Relaxed structures: GeTe

Films of GeTe with (11-20) faces were cut to different thicknesses. Each has the bulk's composition, and bare surfaces. The in-plane lattice was held at the bulk's, and all atoms relaxed.

The (11-20) surface of GeTe (R3m), 4.2 Å film, relaxed in r2SCAN (GPAW):
4
Lattice="6.0534 0.0006 0 -0.2858 4.3708 0 0 0 15.0891" pbc="T T F"
Te 5.721 2.286 6.525
Ge 2.934 2.269 6.842
Ge 0.05 0.084 8.247
Te 2.838 0.1 8.564

The (11-20) surface of GeTe (R3m), 6.3 Å film, relaxed in r2SCAN (GPAW):
6
Lattice="6.0534 0.0006 0 -0.2858 4.3708 0 0 0 17.1783" pbc="T T F"
Te 5.622 2.395 6.561
Ge 3.094 2.24 6.71
Te 2.875 0.006 8.589
Ge 5.944 0.02 8.589
Ge 3.094 2.24 10.468
Te 5.622 2.395 10.618

The (11-20) surface of GeTe (R3m), 8.4 Å film, relaxed in r2SCAN (GPAW):
8
Lattice="6.0534 0.0006 0 -0.2858 4.3708 0 0 0 19.2674" pbc="T T F"
Te 5.696 2.295 6.433
Ge 2.977 2.273 6.763
Ge 0.028 0.063 8.191
Te 2.842 0.108 8.508
Te 5.725 2.293 10.76
Ge 2.912 2.249 11.076
Ge 0.093 0.087 12.505
Te 2.812 0.109 12.835

The (11-20) surface of GeTe (R3m), 10.4 Å film, relaxed in r2SCAN (GPAW):
10
Lattice="6.0534 0.0006 0 -0.2858 4.3708 0 0 0 21.3566" pbc="T T F"
Te 5.642 2.358 6.53
Ge 3.034 2.26 6.717
Ge 5.757 4.326 8.437
Te 2.877 0.003 8.535
Ge 3.025 2.427 10.678
Te 5.632 2.454 10.678
Te 2.877 0.003 12.822
Ge 5.757 4.326 12.919
Ge 3.034 2.26 14.64
Te 5.642 2.358 14.827
